Magnetic moments of Li2Ni3NbO8 (P63mc)

The starting structure is Materials Project mp-771953.

Method
VASP relaxed the atoms and the lattice in PBE+U, with PBE PAW potentials (Li_sv, O, Ni_pv, Nb_pv), a 520 eV cutoff, Gaussian smearing of 0.05 eV, U = 6.2 eV on Ni d and 5×5×3 k-points along the computed cell's own vectors. r2SCAN was run once at that geometry, with no U, from the same starting spins. The spins are collinear and spin–orbit coupling is left out, so no moment has an orbital part. An atom's moment is the part within a sphere round it, so the atoms' moments needn't add up to the cell's. In a test, such moments on V to Ni lay typically 0.2 to 0.4 μB from measured ordered moments. In a test, a search of spin orders like the one below ended with antiparallel spins for three in four known antiferromagnets, and with parallel ones for seven in eight ferromagnets.

Computing times, on virtual CPUs of a shared Intel Xeon server
Method | k-points | Work | Runs | Total CPU time
PBE+U (VASP) | 5×5×3 | 1 cell of 28 atoms, relaxed | 10 | 18 h
r2SCAN (VASP) | 5×5×3 | 1 cell of 28 atoms, fixed geometry | 1 | 68 min
A total includes any relaxation, mostly from another method's geometry, and further runs for band edges, spin states, other properties or references, whose cells and meshes can differ.

A machine-learned potential finds that the relaxed structure, once disturbed, distorts and gains about 9 meV per atom or more. In a metal, r2SCAN tends to overstate moments. The PBE+U formation energy is against the pure elements, each relaxed by the same method but with no U on Ni. It includes the fitted corrections of Wang et al. (2021) that the Materials Project uses: −0.687 eV for each O and −2.541 eV for each Ni. In a test on known compounds, such values lay typically 0.05 eV per atom from measured enthalpies, and over 0.18 in one case of ten. It doesn't show whether the crystal is stable against other compounds.

Structure
The crystal is hexagonal, P63mc (No. 186), with a = 5.870 Å, c = 9.632 Å. These and the sites are of the conventional cell, and the computed one has 28 atoms.

Element | Site | Position | Spin moment in PBE+U (μB) | Spin moment in r2SCAN (μB)
Li | 2b | 2/3, 1/3, 0.3967 | 0.00 | 0.00
Li | 2a | 0, 0, 0.4920 | 0.00 | 0.00
O | 6c | 0.3294, 0.1647, 0.0916 | −0.05 | 0.02
O | 6c | 0.0335, 0.5168, 0.3428 | −0.14 | 0.05
O | 2b | 1/3, 2/3, 0.1168 | −0.32 | −0.14
O | 2a | 0, 0, 0.3031 | −0.25 | −0.10
Ni | 6c | 0.1693, 0.3387, 0.2154 | 1.40 | 0.96
Nb | 2b | 1/3, 2/3, 0.4963 | 0.12 | 0.12

Results
Net spin moment of the 28-atom cell: PBE+U gives 6.00 μB, r2SCAN gives 6.00 μB
Formation energy: PBE+U gives −1.798 eV/atom
Volume: PBE+U gives 10.26 Å³ per atom

In PBE+U the state given has parallel spins, and no gap or one of under 0.1 eV. Its spins started with sizes of 3 μB on Ni and 0.6 μB on Nb. The crystal was first relaxed from a start with parallel spins, and two other patterns of signs were then tried at that geometry. The first state is the one given. The nearest other had antiparallel spins that cancel, and lay 41 meV per atom of Ni above it. An order that wasn't tried may lie lower. The relaxation kept the symmetry of the atoms and their starting spins. Any distortions of under 0.02 Å were then averaged out.